Relaxed structures: Sr2MnO4

In Sr2MnO4, every Mn atom was replaced by V, Cr or Ru. Each began in the structure of Sr2MnO4, and the atoms and the lattice relaxed within its symmetry.

Sr2CrO4 (Fmmm), spin-polarized, not the ground state, relaxed in r2SCAN (VASP):
{"group": "Fmmm", "cell": {"a": 5.393, "b": 5.394, "c": 12.53}, "sites": [["Cr", "4a", 0, 0, 0], ["O", "8e", 0.25, 0.25, 0], ["O", "8i", 0, 0, 0.1561], ["Sr", "8i", 0, 0, 0.3562]]}

Sr2CrO4 (started in Fmmm), spin-polarized, not the ground state, relaxed in PBEsol (VASP) (doubtful: it relaxed to a cell whose proportions differ from the given one's by over 8%):
{"group": "I4/mmm", "cell": {"a": 3.761, "c": 12.521}, "sites": [["Cr", "2a", 0, 0, 0], ["O", "4c", 0, 0.5, 0], ["O", "4e", 0, 0, 0.1568], ["Sr", "4e", 0, 0, 0.3549]]}

Sr2RuO4 (Fmmm), unstable to distortion according to a learned potential, relaxed in r2SCAN (VASP):
{"group": "Fmmm", "cell": {"a": 5.453, "b": 5.454, "c": 12.824}, "sites": [["O", "8e", 0.25, 0.25, 0], ["O", "8i", 0, 0, 0.1622], ["Ru", "4a", 0, 0, 0], ["Sr", "8i", 0, 0, 0.3528]]}

Sr2RuO4 (started in Fmmm), unstable to distortion according to a learned potential, relaxed in PBEsol (VASP) (doubtful: it relaxed to a cell whose proportions differ from the given one's by over 8%):
{"group": "I4/mmm", "cell": {"a": 3.833, "c": 12.717}, "sites": [["O", "4c", 0, 0.5, 0], ["O", "4e", 0, 0, 0.1625], ["Ru", "2a", 0, 0, 0], ["Sr", "4e", 0, 0, 0.3526]]}
